Crystal record: Ga2Al4N3As3 (Pmm2)

Ga2Al4N3As3 was built from Ga2Al4P3As3 (Pmm2; itself made from AlAs by substitution) by replacing P by N.

Method
We optimised the atoms and lattice with plane-wave r2SCAN in our DFT code, keeping the symmetry. We then ran TASK (VASP) on the result. For comparison we relaxed it with PBEsol (our DFT code).

Computing times, on virtual CPUs of a shared AMD EPYC server
Method | k-points | One run
r2SCAN (our DFT code) | 8×8×2 | 1.7 min on 1 CPU
r2SCAN (VASP) | 8×8×2 | not given
PBEsol (our DFT code) | 8×8×2 | 54 s on 1 CPU
revTPSS (VASP) | 8×8×2 | not given
TASK (VASP) | 8×8×2 | not given
HSE06 (VASP) | 8×8×2 | not given
One run is the wall time to compute the 12-atom cell from scratch, at fixed geometry with those k-points, plus any analysis of its bands, orbitals and charges, which differs between methods. HSE06 (VASP) takes its exact exchange from every second k-point along each axis.

The hardness isn't simulated, but is estimated as 0.151 times the shear modulus, by Teter's empirical rule. In tests on known covalent crystals, that was typically within 20% of the measured hardness, and at times 50% off. It leaves out the hardening of real samples by alloying, dopants and other defects. TASK is a meta-GGA for band gaps, whose exchange depends strongly on the kinetic energy density, with LDA correlation. The density of states is a broadened average over interpolated bands, and can be 20% or more from the value at the Fermi level itself.

Properties
Band gap (eV): r2SCAN gives 0.00, PBEsol gives 0.00, TASK gives 0.32
Formation energy (eV/atom): r2SCAN gives −0.648, PBEsol gives −0.532
Volume per atom (Å³): r2SCAN gives 15.68, PBEsol gives 15.64
Bulk modulus (GPa): PBEsol gives 113
Vickers hardness estimate (GPa): PBEsol gives 8.5
Density of states within 0.4 eV of E_F (states/eV per atom): r2SCAN gives 0.06, PBEsol gives 0.07

It has no band gap in r2SCAN, and the states at the Fermi level are mainly As p.

Stability
At 0 K, PBEsol finds no imaginary vibration at the zone centre.

Structure
The crystal is orthorhombic (Pmm2). Its primitive cell in POSCAR format:
Ga2Al4N3As3
1.0
3.5904 0 0
0 3.6138 0
0 0 14.5024
Al N Ga As
4 3 2 3
Direct
0 0 0.0336
0 0 0.3769
0.5 0.5 0.494
0 0 0.611
0.5 0 0.0938
0.5 0 0.4392
0 0.5 0.5479
0.5 0.5 0.165
0.5 0.5 0.8227
0 0.5 0.2707
0.5 0 0.7177
0 0.5 0.9274